Relaxed structures: WRu

One point defect at a time was put into WRu: Ru-on-W antisite; Ru vacancy; W-on-Ru antisite. The perfect cell has 36 atoms. Its lattice was held, and the atoms relaxed.

A neutral Ru-on-W antisite in WRu (P-6m2), 36-atom cell, relaxed in PBEsol:
{"group": "P-6m2", "cell": {"a": 8.264, "c": 8.847}, "sites": [["Ru", "1a", 0, 0, 0], ["Ru", "6n", 0.2202, 0.1101, 0.2477], ["Ru", "6n", 0.2226, 0.4453, 0.2493], ["Ru", "6n", 0.5552, 0.1104, 0.2496], ["W", "1b", 0, 0, 0.5], ["W", "1c", "1/3", "2/3", 0], ["W", "1d", "1/3", "2/3", 0.5], ["W", "1e", "2/3", "1/3", 0], ["W", "1f", "2/3", "1/3", 0.5], ["W", "6l", 0.3315, 0.0009, 0], ["W", "6m", 0, 0.3333, 0.5]]}

A neutral Ru vacancy in WRu (P-6m2), 36-atom cell, relaxed in PBEsol:
{"group": "P-6m2", "cell": {"a": 8.264, "c": 8.847}, "sites": [["Ru", "1b", 0, 0, 0.5], ["Ru", "1c", "1/3", "2/3", 0], ["Ru", "1d", "1/3", "2/3", 0.5], ["Ru", "1e", "2/3", "1/3", 0], ["Ru", "1f", "2/3", "1/3", 0.5], ["Ru", "6l", 0.0011, 0.3381, 0], ["Ru", "6m", 0.0012, 0.3321, 0.5], ["W", "6n", 0.1105, 0.221, 0.2442], ["W", "6n", 0.1112, 0.5556, 0.2524], ["W", "6n", 0.4445, 0.2223, 0.2505]]}

A neutral W-on-Ru antisite in WRu (P-6m2), 36-atom cell, relaxed in PBEsol:
{"group": "P-6m2", "cell": {"a": 8.264, "c": 8.847}, "sites": [["Ru", "1b", 0, 0, 0.5], ["Ru", "1c", "1/3", "2/3", 0], ["Ru", "1d", "1/3", "2/3", 0.5], ["Ru", "1e", "2/3", "1/3", 0], ["Ru", "1f", "2/3", "1/3", 0.5], ["Ru", "6l", 0.3351, 0.0001, 0], ["Ru", "6m", 0, 0.3342, 0.5], ["W", "1a", 0, 0, 0], ["W", "6n", 0.1112, 0.5556, 0.2489], ["W", "6n", 0.1114, 0.2228, 0.2545], ["W", "6n", 0.4444, 0.2222, 0.2486]]}
